Relaxed structures: RuN2

Films of RuN2 with (100) faces were cut to different thicknesses. Each has the bulk's composition, and bare surfaces. The in-plane lattice was held at the bulk's, and all atoms relaxed.

RuN2 (Pnnm), relaxed in PBEsol:
{"group": "Pnnm", "cell": {"a": 4.061, "b": 4.858, "c": 2.673}, "sites": [["N", "4g", 0.1227, 0.4076, 0], ["Ru", "2a", 0, 0, 0]]}

The (100) surface of RuN2 (Pnnm), 4.1 Å film, relaxed in PBEsol:
6
Lattice="4.8578 0 0 0 2.6733 0 0 0 16.0272" pbc="T T F"
N 0.521 1.337 6.733
Ru 2.347 1.337 6.87
N 4.419 1.337 7.492
N 1.99 0 8.536
Ru 4.775 0 9.157
N 2.95 0 9.294

The (100) surface of RuN2 (Pnnm), 6.1 Å film, relaxed in PBEsol:
9
Lattice="4.8578 0 0 0 2.6733 0 0 0 18.0579" pbc="T T F"
N 0.596 1.337 6.631
Ru 2.434 1.337 7.002
N 4.497 1.337 7.404
N 1.993 0 8.515
Ru 0 0 9.029
N 2.865 0 9.543
N 0.36 1.337 10.654
Ru 2.424 1.337 11.056
N 4.262 1.337 11.427

The (100) surface of RuN2 (Pnnm), 8.1 Å film, relaxed in PBEsol:
12
Lattice="4.8578 0 0 0 2.6733 0 0 0 20.0886" pbc="T T F"
N 0.504 1.337 6.704
Ru 2.348 1.337 6.983
N 4.389 1.337 7.45
N 2.01 0 8.49
Ru 0.003 0 9.089
N 2.89 0 9.518
N 0.461 1.337 10.57
Ru 2.432 1.337 10.999
N 4.439 1.337 11.598
N 1.96 0 12.639
Ru 4.777 0 13.106
N 2.933 0 13.385

The (100) surface of RuN2 (Pnnm), 10.2 Å film, relaxed in PBEsol:
15
Lattice="4.8578 0 0 0 2.6733 0 0 0 22.1193" pbc="T T F"
N 0.57 1.337 6.738
Ru 2.404 1.337 6.998
N 4.41 1.337 7.402
N 2.076 0 8.523
Ru 0.059 0 9.086
N 2.954 0 9.538
N 0.449 1.337 10.542
Ru 2.429 1.337 11.06
N 4.409 1.337 11.577
N 1.904 0 12.582
Ru 4.798 0 13.033
N 2.782 0 13.597
N 0.448 1.337 14.717
Ru 2.454 1.337 15.121
N 4.288 1.337 15.381
